Relaxed structures: Y3PdCu2

Films of Y3PdCu2 with (110) faces were cut to different thicknesses. Each has the bulk's composition, and bare surfaces. The in-plane lattice was held at the bulk's, and all atoms relaxed.

Y3PdCu2 (P4/mmm), relaxed in r2SCAN+rVV10:
{"group": "P4/mmm", "cell": {"a": 3.459, "c": 10.403}, "sites": [["Cu", "2h", 0.5, 0.5, 0.166], ["Pd", "1d", 0.5, 0.5, 0.5], ["Y", "1a", 0, 0, 0], ["Y", "2g", 0, 0, 0.332]]}

The (110) surface of Y3PdCu2 (P4/mmm), 4.9 Å film, relaxed in r2SCAN:
12
Lattice="10.4515 0 0 0 4.9126 0 0 0 15.4314" pbc="T T F"
Y 3.507 2.456 6.436
Y 6.944 2.456 6.436
Y 0 2.456 6.451
Pd 5.226 0 6.781
Cu 1.732 0 6.877
Cu 8.719 0 6.877
Cu 1.732 2.456 8.555
Cu 8.719 2.456 8.555
Pd 5.226 2.456 8.651
Y 0 0 8.98
Y 3.507 0 8.995
Y 6.944 0 8.995

The (110) surface of Y3PdCu2 (P4/mmm), 4.9 Å film, relaxed in PBEsol:
12
Lattice="10.3271 0 0 0 4.8633 0 0 0 15.4314" pbc="T T F"
Y 3.468 2.432 6.437
Y 6.859 2.432 6.437
Y 0 2.432 6.459
Pd 5.164 0 6.792
Cu 1.717 0 6.887
Cu 8.61 0 6.887
Cu 1.717 2.432 8.544
Cu 8.61 2.432 8.544
Pd 5.164 2.432 8.639
Y 0 0 8.973
Y 3.468 0 8.994
Y 6.859 0 8.994

The (110) surface of Y3PdCu2 (P4/mmm), 4.9 Å film, relaxed in r2SCAN+rVV10:
12
Lattice="10.4055 0 0 0 4.8907 0 0 0 15.4314" pbc="T T F"
Y 0 2.445 6.442
Y 3.492 2.445 6.426
Y 6.914 2.445 6.426
Pd 5.203 0 6.788
Cu 1.727 0 6.887
Cu 8.678 0 6.887
Cu 1.727 2.445 8.545
Cu 8.678 2.445 8.545
Pd 5.203 2.445 8.644
Y 0 0 8.989
Y 3.492 0 9.005
Y 6.914 0 9.005

The (110) surface of Y3PdCu2 (P4/mmm), 7.3 Å film, relaxed in r2SCAN:
18
Lattice="10.4515 0 0 0 4.9126 0 0 0 17.8628" pbc="T T F"
Y 0 2.456 6.492
Y 3.486 2.456 6.457
Y 6.965 2.456 6.457
Cu 1.733 0 6.705
Pd 5.226 0 6.702
Cu 8.718 0 6.705
Y 0 0 8.931
Y 3.472 0 8.931
Y 6.98 0 8.931
Cu 1.734 2.456 8.931
Pd 5.226 2.456 8.931
Cu 8.717 2.456 8.931
Cu 1.733 0 11.158
Pd 5.226 0 11.161
Cu 8.718 0 11.158
Y 0 2.456 11.371
Y 3.486 2.456 11.406
Y 6.965 2.456 11.406

The (110) surface of Y3PdCu2 (P4/mmm), 7.3 Å film, relaxed in PBEsol:
18
Lattice="10.3271 0 0 0 4.8633 0 0 0 17.8628" pbc="T T F"
Y 0 2.432 6.512
Y 3.449 2.432 6.478
Y 6.878 2.432 6.478
Cu 1.711 0 6.725
Pd 5.164 0 6.719
Cu 8.616 0 6.725
Y 0 0 8.931
Y 3.429 0 8.931
Y 6.898 0 8.931
Cu 1.717 2.432 8.931
Pd 5.164 2.432 8.931
Cu 8.61 2.432 8.931
Cu 1.711 0 11.138
Pd 5.164 0 11.144
Cu 8.616 0 11.138
Y 0 2.432 11.35
Y 3.449 2.432 11.384
Y 6.878 2.432 11.384

The (110) surface of Y3PdCu2 (P4/mmm), 7.3 Å film, relaxed in r2SCAN+rVV10:
18
Lattice="10.4055 0 0 0 4.8907 0 0 0 17.8628" pbc="T T F"
Y 0 2.445 6.491
Y 3.47 2.445 6.453
Y 6.936 2.445 6.453
Cu 1.727 0 6.715
Pd 5.203 0 6.712
Cu 8.678 0 6.715
Y 0 0 8.931
Y 3.455 0 8.931
Y 6.951 0 8.931
Cu 1.734 2.445 8.931
Pd 5.203 2.445 8.931
Cu 8.672 2.445 8.931
Cu 1.727 0 11.147
Cu 8.678 0 11.147
Pd 5.203 0 11.151
Y 0 2.445 11.372
Y 3.47 2.445 11.41
Y 6.936 2.445 11.41

The (110) surface of Y3PdCu2 (P4/mmm), 9.7 Å film, relaxed in r2SCAN+rVV10:
24
Lattice="10.4055 0 0 0 4.8907 0 0 0 20.2942" pbc="T T F"
Y 0 2.445 6.421
Y 3.483 2.445 6.367
Y 6.923 2.445 6.367
Pd 5.203 0 6.723
Cu 1.718 0 6.783
Cu 8.687 0 6.783
Cu 1.749 2.445 8.624
Cu 8.657 2.445 8.624
Pd 5.203 2.445 8.719
Y 0 0 8.986
Y 3.462 0 8.963
Y 6.944 0 8.963
Y 0 2.445 11.308
Y 3.462 2.445 11.332
Y 6.944 2.445 11.332
Pd 5.203 0 11.575
Cu 1.749 0 11.67
Cu 8.657 0 11.67
Cu 1.718 2.445 13.511
Cu 8.687 2.445 13.511
Pd 5.203 2.445 13.571
Y 0 0 13.874
Y 3.483 0 13.927
Y 6.923 0 13.927
